Ag5CrSi2O8 (C2)

The starting structure is that of Li5AlSi2O8 (C2), with Al replaced by Cr, and Li replaced by Ag.

Method
VASP relaxed the atoms and the lattice in PBE+U, with PBE PAW potentials (O, Si, Cr_pv, Ag), a 520 eV cutoff, Gaussian smearing of 0.05 eV, U = 3.7 eV on Cr d and 4×4×3 k-points along the computed cell's own vectors. r2SCAN was run once at that geometry, with no U, from the same starting spins. Its potential for Cr has the 3p shell in the core. The spins are collinear and spin–orbit coupling is left out, so no moment has an orbital part. An atom's moment is the part within a sphere round it, so the atoms' moments needn't add up to the cell's. In a test, such moments on V to Ni lay typically 0.2 to 0.4 μB from measured ordered moments.

Computing times, on virtual CPUs of a shared Intel Xeon server
Method | k-points | Work | Runs | Total CPU time
PBE+U (VASP) | 4×4×3 | 1 cell of 16 atoms, relaxed | 5 | 39 min
r2SCAN (VASP) | 4×4×3 | 1 cell of 16 atoms, fixed geometry | 1 | 53 min
A total includes any relaxation, mostly from another method's geometry, and further runs for band edges, spin states, other properties or references, whose cells and meshes can differ.

A machine-learned potential finds that the relaxed structure, once disturbed, distorts and gains about 31 meV per atom or more. The PBE+U formation energy is against the pure elements, each relaxed by the same method but with no U on Cr. It includes the fitted corrections of Wang et al. (2021) that the Materials Project uses: −0.687 eV for each O and −1.999 eV for each Cr. In a test on known compounds, such values lay typically 0.05 eV per atom from measured enthalpies, and over 0.18 in one case of ten. It doesn't show whether the crystal is stable against other compounds.

Results
Net spin moment of the 16-atom cell: PBE+U gives 3.00 μB, r2SCAN gives 3.00 μB
Formation energy: PBE+U gives −1.576 eV/atom
Volume: PBE+U gives 14.37 Å³ per atom

In PBE+U the state given has parallel spins, and a gap at the computed k-points. Its spins started with sizes of 4 μB on Cr. The crystal was relaxed from a start with parallel spins. No other order was tried, so the true one is left open. The relaxation kept the symmetry of the atoms and their starting spins. Any distortions of under 0.02 Å were then averaged out.

Structure
The crystal is monoclinic (C2). Its 16-atom cell in JSON:
{"lattice_angstrom": [[3.7555, -4.4187, 0.0156], [3.7555, 4.4187, 0.0156], [0.0121, 0.0, 6.93]], "species": ["O", "O", "O", "O", "O", "O", "O", "O", "Si", "Si", "Cr", "Ag", "Ag", "Ag", "Ag", "Ag"], "fractional": [[0.7434, 0.0778, 0.6895], [0.1032, 0.8471, 0.7377], [0.1529, 0.8968, 0.2623], [0.9222, 0.2566, 0.3105], [0.6864, 0.6844, 0.9112], [0.7199, 0.6437, 0.535], [0.3563, 0.2801, 0.465], [0.3156, 0.3136, 0.0888], [0.8205, 0.8141, 0.7229], [0.1859, 0.1795, 0.2771], [0.6941, 0.3059, 0.5], [0.718, 0.282, 0.0], [0.3059, 0.6941, 0.5], [0.2895, 0.7105, 0.0], [0.2422, 0.2559, 0.7825], [0.7441, 0.7578, 0.2175]]}

Spin moments in μB, in the same order of atoms:
PBE+U: −0.02 0.00 0.00 −0.02 −0.01 −0.02 −0.02 −0.01 0.00 0.00 2.97 0.00 0.00 0.00 −0.01 −0.01
r2SCAN: 0.00 0.00 0.00 0.00 −0.01 −0.01 −0.01 −0.01 0.01 0.01 2.90 0.00 0.01 0.00 −0.01 −0.01